Relaxed structures: GeBi4Te7

One point defect at a time was put into GeBi4Te7: Te vacancy (site 4 of 4); Te-on-Bi antisite (site 1 of 2); Te interstitial. The perfect cell has 36 atoms. Its lattice was held, and the atoms relaxed.

GeBi4Te7 (P-3m1), relaxed in rVV10:
{"group": "P-3m1", "cell": {"a": 4.459, "c": 24.24}, "sites": [["Bi", "2d", "1/3", "2/3", 0.586], ["Bi", "2d", "1/3", "2/3", 0.8433], ["Ge", "1a", 0, 0, 0], ["Te", "1b", 0, 0, 0.5], ["Te", "2c", 0, 0, 0.2294], ["Te", "2d", "1/3", "2/3", 0.0696], ["Te", "2d", "1/3", "2/3", 0.3413]]}

A neutral Te vacancy (site 4 of 4) in GeBi4Te7 (P-3m1), 36-atom cell, relaxed in rVV10:
{"group": "P31m", "cell": {"a": 7.723, "c": 24.24}, "sites": [["Bi", "1a", 0, 0, 0.5807], ["Bi", "1a", 0, 0, 0.8436], ["Bi", "2b", "1/3", "2/3", 0.585], ["Bi", "2b", "1/3", "2/3", 0.8442], ["Bi", "3c", 0, 0.3083, 0.4111], ["Bi", "3c", 0, 0.3325, 0.1592], ["Ge", "3c", 0, 0.6636, 0.0016], ["Te", "1a", 0, 0, 0.0716], ["Te", "2b", "1/3", "2/3", 0.0706], ["Te", "2b", "1/3", "2/3", 0.3436], ["Te", "3c", 0, 0.3319, 0.6564], ["Te", "3c", 0, 0.334, 0.931], ["Te", "3c", 0, 0.6593, 0.4967], ["Te", "3c", 0, 0.6668, 0.771], ["Te", "3c", 0, 0.6703, 0.2316]]}

A neutral Te-on-Bi antisite (site 1 of 2) in GeBi4Te7 (P-3m1), 36-atom cell, relaxed in rVV10:
{"group": "P31m", "cell": {"a": 7.723, "c": 24.24}, "sites": [["Bi", "1a", 0, 0, 0.5888], ["Bi", "2b", "1/3", "2/3", 0.5877], ["Bi", "2b", "1/3", "2/3", 0.8435], ["Bi", "3c", 0, 0.3319, 0.1549], ["Bi", "3c", 0, 0.3336, 0.4155], ["Ge", "3c", 0, 0.6634, 0.998], ["Te", "1a", 0, 0, 0.068], ["Te", "1a", 0, 0, 0.3431], ["Te", "1a", 0, 0, 0.8432], ["Te", "2b", "1/3", "2/3", 0.067], ["Te", "2b", "1/3", "2/3", 0.3427], ["Te", "3c", 0, 0.3335, 0.9284], ["Te", "3c", 0, 0.337, 0.6614], ["Te", "3c", 0, 0.6675, 0.2275], ["Te", "3c", 0, 0.6677, 0.5021], ["Te", "3c", 0, 0.6691, 0.7706]]}

A neutral Te interstitial in GeBi4Te7 (P-3m1), 36-atom cell, relaxed in rVV10:
37
Lattice="0 7.7227 0 -6.6881 -3.8614 0 0 0 24.2397" pbc="T T T"
Te -1.998 6.462 1.358
Te -6.456 -1.375 1.453
Te -4.273 2.624 1.517
Bi -6.482 1.102 3.469
Bi -2.016 1.171 3.472
Bi -4.057 5.132 3.496
Te -1.948 3.684 5.242
Te -4.261 0.26 5.293
Te -0.756 6.974 5.581
Te -5.561 -2.591 6.035
Te -4.584 2.643 8.543
Te -2.431 -1.222 8.625
Te -0.211 2.753 8.685
Bi -4.638 -2.501 10.338
Bi -2.436 1.367 10.34
Bi -0.146 5.295 10.358
Te -4.59 0.073 12.369
Te -0.12 0.109 12.405
Te -2.345 3.949 12.365
Bi -2.323 -1.214 14.392
Bi -4.554 2.659 14.388
Bi -0.1 2.653 14.399
Te -4.526 -2.494 16.133
Te -2.306 1.36 16.129
Te -0.076 5.228 16.129
Te -4.359 -0.003 18.638
Te -6.579 3.868 18.64
Te -2.125 3.857 18.633
Bi -6.562 -1.318 20.36
Bi -4.329 2.53 20.364
Bi -2.085 6.397 20.362
Te -6.545 1.284 22.416
Te -2.102 1.296 22.421
Te -4.273 5.157 22.424
Ge -4.239 -0.119 24.036
Ge -6.474 3.784 24.033
Ge -2.029 3.778 24.047
